Relaxed structures: CaH2O2

One point defect at a time was put into a sheet of CaH2O2: O vacancy; Ca vacancy. The perfect cell has 35 atoms. Its lattice was held, and the atoms relaxed.

A neutral O vacancy in a sheet of CaH2O2, 35-atom cell, relaxed in PBE (VASP):
34
Lattice="-7.2601 -6.2874 0 9.0751 -3.1437 0 0 0 17.2431" pbc="T T F"
H 1.803 -7.327 6.537
H -3.617 -4.186 6.537
H 1.814 -1.062 6.537
H -1.781 -7.37 6.552
H 0 -4.192 6.565
H 7.213 -4.204 6.552
H 3.643 -4.145 6.552
O -1.81 -7.345 7.52
O 1.806 -7.33 7.506
O -3.621 -4.186 7.506
O 0 -4.192 7.534
O 3.636 -4.182 7.52
O 7.249 -4.191 7.52
O 1.815 -1.058 7.506
Ca -3.623 -6.292 8.623
Ca 3.63 -6.279 8.623
Ca 9.068 -3.148 8.623
Ca -0.001 -6.287 8.672
Ca -1.815 -3.143 8.672
Ca 1.815 -3.144 8.672
Ca 5.445 -3.144 8.693
H -5.445 -5.239 9.675
O 0.022 -8.388 9.794
O 1.829 -5.253 9.787
O 5.43 -5.256 9.794
O -1.834 -5.245 9.787
O 0.004 -2.077 9.787
O 3.623 -2.074 9.794
H 0.073 -8.396 10.762
H -1.874 -5.259 10.755
H 1.862 -5.281 10.755
H 5.397 -5.296 10.762
H 0.013 -2.034 10.755
H 3.605 -2.026 10.762

A neutral Ca vacancy in a sheet of CaH2O2, 35-atom cell, spin-polarized, relaxed in PBE (VASP):
34
Lattice="-7.2601 -6.2874 0 9.0751 -3.1437 0 0 0 17.2431" pbc="T T F"
H -1.796 -7.621 6.485
H -3.887 -4.065 6.485
H 0.238 -4.032 6.485
H 3.63 -4.192 6.731
H 2.267 -8.111 7.171
H 7.706 -3.412 7.171
H 0.917 -1.051 7.171
O -1.807 -7.429 7.435
O -3.715 -4.152 7.435
O 0.077 -4.138 7.435
O 1.914 -7.261 7.485
O 7.146 -4.143 7.485
O 1.83 -1.171 7.485
O 3.63 -4.192 7.701
Ca -3.631 -6.3 8.447
Ca 0.011 -6.282 8.447
Ca -1.826 -3.137 8.447
Ca 3.641 -6.294 8.796
Ca 1.804 -3.15 8.796
Ca 5.446 -3.131 8.796
O -1.815 -5.239 9.542
O -0.015 -8.26 9.758
O -5.331 -5.288 9.758
O 1.738 -5.293 9.808
O 5.53 -5.28 9.808
O -0.099 -2.17 9.758
O 3.622 -2.002 9.808
H 0.898 -8.38 10.072
H -5.891 -6.019 10.072
H -0.452 -1.32 10.072
H -1.815 -5.239 10.512
H 1.577 -5.399 10.758
H 5.702 -5.366 10.758
H 3.611 -1.81 10.758
